Relaxed structures: Ta3Si5C8

In Ta3Si5C8, every Ta atom was replaced by V, Zr or Mo. Each began in the structure of Ta3Si5C8, and the atoms and the lattice relaxed within its symmetry.

Ta3Si5C8 (P3m1), relaxed in mBEEF (VASP):
{"group": "P3m1", "cell": {"a": 3.161, "c": 21.534}, "sites": [["C", "1a", 0, 0, 0.0123], ["C", "1a", 0, 0, 0.2428], ["C", "1a", 0, 0, 0.4985], ["C", "1a", 0, 0, 0.7551], ["C", "1b", "1/3", "2/3", 0.1274], ["C", "1b", "1/3", "2/3", 0.6142], ["C", "1c", "2/3", "1/3", 0.3841], ["C", "1c", "2/3", "1/3", 0.87], ["Si", "1a", 0, 0, 0.1008], ["Si", "1a", 0, 0, 0.588], ["Si", "1a", 0, 0, 0.8437], ["Si", "1b", "1/3", "2/3", 0.2172], ["Si", "1c", "2/3", "1/3", 0.4714], ["Ta", "1a", 0, 0, 0.3427], ["Ta", "1b", "1/3", "2/3", 0.714], ["Ta", "1c", "2/3", "1/3", 0.9699]]}

Zr3Si5C8 (P3m1), relaxed in PBEsol (VASP):
{"group": "P3m1", "cell": {"a": 3.237, "c": 21.892}, "sites": [["C", "1a", 0, 0, 0.0154], ["C", "1a", 0, 0, 0.2415], ["C", "1a", 0, 0, 0.4975], ["C", "1a", 0, 0, 0.7571], ["C", "1b", "1/3", "2/3", 0.1279], ["C", "1b", "1/3", "2/3", 0.6105], ["C", "1c", "2/3", "1/3", 0.3863], ["C", "1c", "2/3", "1/3", 0.8693], ["Si", "1a", 0, 0, 0.1015], ["Si", "1a", 0, 0, 0.5854], ["Si", "1a", 0, 0, 0.8438], ["Si", "1b", "1/3", "2/3", 0.2157], ["Si", "1c", "2/3", "1/3", 0.471], ["Zr", "1a", 0, 0, 0.3443], ["Zr", "1b", "1/3", "2/3", 0.713], ["Zr", "1c", "2/3", "1/3", 0.9718]]}

Mo3Si5C8 (P3m1), relaxed in PBEsol (VASP):
{"group": "P3m1", "cell": {"a": 3.09, "c": 21.688}, "sites": [["C", "1a", 0, 0, 0.012], ["C", "1a", 0, 0, 0.2436], ["C", "1a", 0, 0, 0.4996], ["C", "1a", 0, 0, 0.7551], ["C", "1b", "1/3", "2/3", 0.1274], ["C", "1b", "1/3", "2/3", 0.6159], ["C", "1c", "2/3", "1/3", 0.384], ["C", "1c", "2/3", "1/3", 0.8708], ["Mo", "1a", 0, 0, 0.3406], ["Mo", "1b", "1/3", "2/3", 0.7125], ["Mo", "1c", "2/3", "1/3", 0.9687], ["Si", "1a", 0, 0, 0.1002], ["Si", "1a", 0, 0, 0.5884], ["Si", "1a", 0, 0, 0.8451], ["Si", "1b", "1/3", "2/3", 0.2165], ["Si", "1c", "2/3", "1/3", 0.4715]]}

Mo3Si5C8 (P3m1), relaxed in mBEEF (VASP):
{"group": "P3m1", "cell": {"a": 3.091, "c": 21.658}, "sites": [["C", "1a", 0, 0, 0.0126], ["C", "1a", 0, 0, 0.2432], ["C", "1a", 0, 0, 0.4992], ["C", "1a", 0, 0, 0.7551], ["C", "1b", "1/3", "2/3", 0.1276], ["C", "1b", "1/3", "2/3", 0.615], ["C", "1c", "2/3", "1/3", 0.3841], ["C", "1c", "2/3", "1/3", 0.8703], ["Mo", "1a", 0, 0, 0.3411], ["Mo", "1b", "1/3", "2/3", 0.7125], ["Mo", "1c", "2/3", "1/3", 0.9692], ["Si", "1a", 0, 0, 0.1007], ["Si", "1a", 0, 0, 0.5881], ["Si", "1a", 0, 0, 0.8452], ["Si", "1b", "1/3", "2/3", 0.2167], ["Si", "1c", "2/3", "1/3", 0.4715]]}

Mo3Si5C8 (P3m1), relaxed in r2SCAN (VASP):
{"group": "P3m1", "cell": {"a": 3.102, "c": 21.717}, "sites": [["C", "1a", 0, 0, 0.0124], ["C", "1a", 0, 0, 0.2432], ["C", "1a", 0, 0, 0.4993], ["C", "1a", 0, 0, 0.7551], ["C", "1b", "1/3", "2/3", 0.1274], ["C", "1b", "1/3", "2/3", 0.6151], ["C", "1c", "2/3", "1/3", 0.3841], ["C", "1c", "2/3", "1/3", 0.8704], ["Mo", "1a", 0, 0, 0.3412], ["Mo", "1b", "1/3", "2/3", 0.7128], ["Mo", "1c", "2/3", "1/3", 0.9693], ["Si", "1a", 0, 0, 0.1005], ["Si", "1a", 0, 0, 0.5881], ["Si", "1a", 0, 0, 0.845], ["Si", "1b", "1/3", "2/3", 0.2166], ["Si", "1c", "2/3", "1/3", 0.4715]]}

V3Si5C8 (P3m1), held on the lattice of Ta3Si5C8, spin-polarized, relaxed in PBEsol (VASP):
{"group": "P3m1", "cell": {"a": 3.167, "c": 21.605}, "sites": [["C", "1a", 0, 0, 0.0053], ["C", "1a", 0, 0, 0.2468], ["C", "1a", 0, 0, 0.4997], ["C", "1a", 0, 0, 0.7514], ["C", "1b", "1/3", "2/3", 0.1259], ["C", "1b", "1/3", "2/3", 0.6206], ["C", "1c", "2/3", "1/3", 0.3796], ["C", "1c", "2/3", "1/3", 0.8726], ["Si", "1a", 0, 0, 0.0967], ["Si", "1a", 0, 0, 0.5922], ["Si", "1a", 0, 0, 0.8442], ["Si", "1b", "1/3", "2/3", 0.2182], ["Si", "1c", "2/3", "1/3", 0.4703], ["V", "1a", 0, 0, 0.3433], ["V", "1b", "1/3", "2/3", 0.7166], ["V", "1c", "2/3", "1/3", 0.9685]]}

V3Si5C8 (P3m1), held on the lattice of Ta3Si5C8, spin-polarized, relaxed in r2SCAN (VASP) (doubtful):
{"group": "P3m1", "cell": {"a": 3.176, "c": 21.637}, "sites": [["C", "1a", 0, 0, 0.0069], ["C", "1a", 0, 0, 0.2465], ["C", "1a", 0, 0, 0.499], ["C", "1a", 0, 0, 0.7523], ["C", "1b", "1/3", "2/3", 0.1264], ["C", "1b", "1/3", "2/3", 0.6188], ["C", "1c", "2/3", "1/3", 0.3801], ["C", "1c", "2/3", "1/3", 0.8721], ["Si", "1a", 0, 0, 0.0976], ["Si", "1a", 0, 0, 0.5907], ["Si", "1a", 0, 0, 0.8444], ["Si", "1b", "1/3", "2/3", 0.2183], ["Si", "1c", "2/3", "1/3", 0.4698], ["V", "1a", 0, 0, 0.3437], ["V", "1b", "1/3", "2/3", 0.7156], ["V", "1c", "2/3", "1/3", 0.97]]}
